Relaxed structures: Ba2Rh8SO15

A second S atom was put on O sites at different distances from the first, in S-doped BaRh4O8. All runs used one cell of 26 atoms, in which the atoms and the lattice relaxed.

Ba2Rh8SO15 (R3m), relaxed in r2SCAN (our DFT code):
{"group": "R3m", "cell": {"a": 6.156, "c": 36.48}, "sites": [["Ba", "3a", 0, 0, 0.0006], ["Ba", "3a", 0, 0, 0.5004], ["O", "3a", 0, 0, 0.1075], ["O", "3a", 0, 0, 0.391], ["O", "3a", 0, 0, 0.6102], ["O", "9b", 0.0018, 0.5009, 0.3904], ["O", "9b", 0.167, 0.334, 0.2242], ["O", "9b", 0.1674, 0.3348, 0.9444], ["O", "9b", 0.1674, 0.3349, 0.4444], ["Rh", "3a", 0, 0, 0.251], ["Rh", "3a", 0, 0, 0.7506], ["Rh", "9b", 0.1668, 0.3336, 0.5836], ["Rh", "9b", 0.1677, 0.3354, 0.0837], ["S", "3a", 0, 0, 0.8764]]}

Ba2Rh8SO15 (R3m), relaxed in PBEsol (VASP):
{"group": "R3m", "cell": {"a": 6.157, "c": 35.644}, "sites": [["Ba", "3a", 0, 0, 0.0005], ["Ba", "3a", 0, 0, 0.5005], ["O", "3a", 0, 0, 0.1074], ["O", "3a", 0, 0, 0.391], ["O", "3a", 0, 0, 0.6105], ["O", "9b", 0.0004, 0.5002, 0.8907], ["O", "9b", 0.0023, 0.5012, 0.3902], ["O", "9b", 0.1678, 0.3356, 0.9446], ["O", "9b", 0.1679, 0.3358, 0.4446], ["Rh", "3a", 0, 0, 0.2509], ["Rh", "3a", 0, 0, 0.7506], ["Rh", "9b", 0.1668, 0.3336, 0.5836], ["Rh", "9b", 0.1677, 0.3354, 0.0837], ["S", "3a", 0, 0, 0.8763]]}

BaRh4SO7 (Cm), close pair, spin-polarized, relaxed in r2SCAN (our DFT code) (doubtful: the cells may differ in a second way, such as a distortion that only some of them made, so their differences needn't come from the stated change):
{"group": "Cm", "cell": {"a": 10.791, "b": 6.129, "c": 13.326, "beta": 113.84}, "sites": [["Ba", "2a", 0.0056, 0, 0.501], ["Ba", "2a", 0.417, 0.5, 0.997], ["O", "2a", 0.1626, 0, 0.8198], ["O", "2a", 0.1666, 0.5, 0.8306], ["O", "2a", 0.2565, 0, 0.6698], ["O", "2a", 0.2573, 0.5, 0.6724], ["O", "2a", 0.2602, 0.5, 0.3335], ["O", "2a", 0.3342, 0.5, 0.1663], ["O", "4b", 0.0051, 0.252, 0.6695], ["O", "4b", 0.0881, 0.2443, 0.1717], ["O", "4b", 0.418, 0.2488, 0.8303], ["O", "4b", 0.4995, 0.2433, 0.3322], ["Rh", "2a", 0.0448, 0, 0.2594], ["Rh", "2a", 0.0472, 0.5, 0.2481], ["Rh", "2a", 0.4606, 0.5, 0.749], ["Rh", "2a", 0.4614, 0, 0.7497], ["Rh", "4b", 0.2116, 0.2516, 0.7492], ["Rh", "4b", 0.294, 0.242, 0.2486], ["S", "2a", 0.2679, 0, 0.3702], ["S", "2a", 0.3256, 0, 0.1303]]}

BaRh4SO7 (Cm), close pair, spin-polarized, relaxed in PBEsol (VASP) (doubtful: the cells may differ in a second way, such as a distortion that only some of them made, so their differences needn't come from the stated change):
{"group": "Cm", "cell": {"a": 10.786, "b": 6.127, "c": 13.082, "beta": 114.19}, "sites": [["Ba", "2a", 0.0052, 0, 0.5006], ["Ba", "2a", 0.4158, 0.5, 0.9963], ["O", "2a", 0.1621, 0, 0.8191], ["O", "2a", 0.1661, 0.5, 0.8308], ["O", "2a", 0.2564, 0, 0.6693], ["O", "2a", 0.257, 0.5, 0.6714], ["O", "2a", 0.2602, 0.5, 0.3348], ["O", "2a", 0.3346, 0.5, 0.1659], ["O", "4b", 0.0001, 0.2579, 0.3329], ["O", "4b", 0.0048, 0.2523, 0.6689], ["O", "4b", 0.0883, 0.244, 0.1716], ["O", "4b", 0.418, 0.2486, 0.8305], ["Rh", "2a", 0.0451, 0, 0.26], ["Rh", "2a", 0.0479, 0.5, 0.2485], ["Rh", "2a", 0.4603, 0.5, 0.7487], ["Rh", "2a", 0.4611, 0, 0.7495], ["Rh", "4b", 0.2114, 0.2521, 0.7488], ["Rh", "4b", 0.2943, 0.2418, 0.249], ["S", "2a", 0.268, 0, 0.3709], ["S", "2a", 0.3267, 0, 0.1307]]}

BaRh4SO7 (Cm), middle pair, relaxed in r2SCAN (our DFT code) (doubtful: the cells may differ in a second way, such as a distortion that only some of them made, so their differences needn't come from the stated change):
{"group": "Cm", "cell": {"a": 10.722, "b": 6.186, "c": 13.377, "beta": 113.21}, "sites": [["Ba", "2a", 0.0843, 0, 0.5048], ["Ba", "2a", 0.4959, 0.5, 0.9997], ["O", "2a", 0.1549, 0, 0.3233], ["O", "2a", 0.2428, 0, 0.1656], ["O", "2a", 0.2467, 0.5, 0.1705], ["O", "2a", 0.2467, 0.5, 0.8329], ["O", "2a", 0.2471, 0, 0.8311], ["O", "2a", 0.3357, 0, 0.6746], ["O", "4b", 0.0875, 0.2484, 0.6748], ["O", "4b", 0.4079, 0.252, 0.3246], ["O", "4b", 0.496, 0.2484, 0.166], ["O", "4b", 0.4986, 0.2481, 0.8331], ["Rh", "2a", 0.0423, 0.5, 0.7536], ["Rh", "2a", 0.0424, 0, 0.753], ["Rh", "2a", 0.4491, 0.5, 0.2419], ["Rh", "2a", 0.4508, 0, 0.2469], ["Rh", "4b", 0.2034, 0.252, 0.2497], ["Rh", "4b", 0.2917, 0.2493, 0.7527], ["S", "2a", 0.1732, 0.5, 0.3648], ["S", "2a", 0.318, 0.5, 0.6357]]}

BaRh4SO7 (Cm), middle pair, relaxed in PBEsol (VASP) (doubtful: the cells may differ in a second way, such as a distortion that only some of them made, so their differences needn't come from the stated change):
{"group": "Cm", "cell": {"a": 10.719, "b": 6.185, "c": 13.135, "beta": 113.73}, "sites": [["Ba", "2a", 0.0037, 0, 0.0005], ["Ba", "2a", 0.415, 0.5, 0.4934], ["O", "2a", 0.1646, 0.5, 0.3259], ["O", "2a", 0.2529, 0, 0.829], ["O", "2a", 0.2532, 0.5, 0.1686], ["O", "2a", 0.2539, 0, 0.1668], ["O", "2a", 0.2572, 0.5, 0.8357], ["O", "2a", 0.3439, 0.5, 0.6763], ["O", "4b", 0.0016, 0.2524, 0.1666], ["O", "4b", 0.0038, 0.2525, 0.8344], ["O", "4b", 0.0912, 0.248, 0.675], ["O", "4b", 0.4139, 0.2506, 0.3257], ["Rh", "2a", 0.0487, 0.5, 0.753], ["Rh", "2a", 0.0502, 0, 0.7582], ["Rh", "2a", 0.4584, 0, 0.2466], ["Rh", "2a", 0.4584, 0.5, 0.2472], ["Rh", "4b", 0.2089, 0.2505, 0.2474], ["Rh", "4b", 0.296, 0.248, 0.7502], ["S", "2a", 0.1833, 0, 0.3651], ["S", "2a", 0.326, 0, 0.6348]]}

BaRh4SO7 (R-3m), far pair, relaxed in r2SCAN (our DFT code):
{"group": "R-3m", "cell": {"a": 6.192, "c": 36.319}, "sites": [["Ba", "3a", 0, 0, 0], ["Ba", "3b", 0, 0, 0.5], ["O", "6c", 0, 0, 0.3903], ["O", "18h", 0.001, 0.5005, 0.1095], ["O", "18h", 0.0015, 0.5008, 0.3897], ["Rh", "6c", 0, 0, 0.2503], ["Rh", "18h", 0.0005, 0.5002, 0.2497], ["S", "6c", 0, 0, 0.1239]]}

BaRh4SO7 (R-3m), far pair, relaxed in PBEsol (VASP):
{"group": "R-3m", "cell": {"a": 6.19, "c": 35.474}, "sites": [["Ba", "3a", 0, 0, 0], ["Ba", "3b", 0, 0, 0.5], ["O", "6c", 0, 0, 0.3901], ["O", "18h", 0.0002, 0.5001, 0.8902], ["O", "18h", 0.0022, 0.5011, 0.3896], ["Rh", "6c", 0, 0, 0.2502], ["Rh", "18h", 0.0003, 0.5001, 0.2496], ["S", "6c", 0, 0, 0.1241]]}

BaRh4O8 (R3m), relaxed in r2SCAN (our DFT code):
{"group": "R3m", "cell": {"a": 6.126, "c": 36.603}, "sites": [["Ba", "3a", 0, 0, 0.4997], ["Ba", "3a", 0, 0, 0.9997], ["O", "3a", 0, 0, 0.1098], ["O", "3a", 0, 0, 0.393], ["O", "3a", 0, 0, 0.6098], ["O", "3a", 0, 0, 0.893], ["O", "9b", 0.0015, 0.5008, 0.3891], ["O", "9b", 0.0015, 0.5008, 0.8891], ["O", "9b", 0.1676, 0.3351, 0.9435], ["O", "9b", 0.1676, 0.3351, 0.4435], ["Rh", "3a", 0, 0, 0.2497], ["Rh", "3a", 0, 0, 0.7497], ["Rh", "9b", 0.0025, 0.5012, 0.25], ["Rh", "9b", 0.0025, 0.5013, 0.75]]}

BaRh4O8 (R3m), relaxed in PBEsol (VASP):
{"group": "R3m", "cell": {"a": 6.127, "c": 35.78}, "sites": [["Ba", "3a", 0, 0, 0.4998], ["Ba", "3a", 0, 0, 0.9997], ["O", "3a", 0, 0, 0.1098], ["O", "3a", 0, 0, 0.393], ["O", "3a", 0, 0, 0.6098], ["O", "3a", 0, 0, 0.893], ["O", "9b", 0.0023, 0.5012, 0.389], ["O", "9b", 0.0023, 0.5012, 0.889], ["O", "9b", 0.1678, 0.3357, 0.4436], ["O", "9b", 0.1679, 0.3357, 0.9436], ["Rh", "3a", 0, 0, 0.2497], ["Rh", "3a", 0, 0, 0.7497], ["Rh", "9b", 0.0025, 0.5012, 0.25], ["Rh", "9b", 0.0025, 0.5012, 0.75]]}
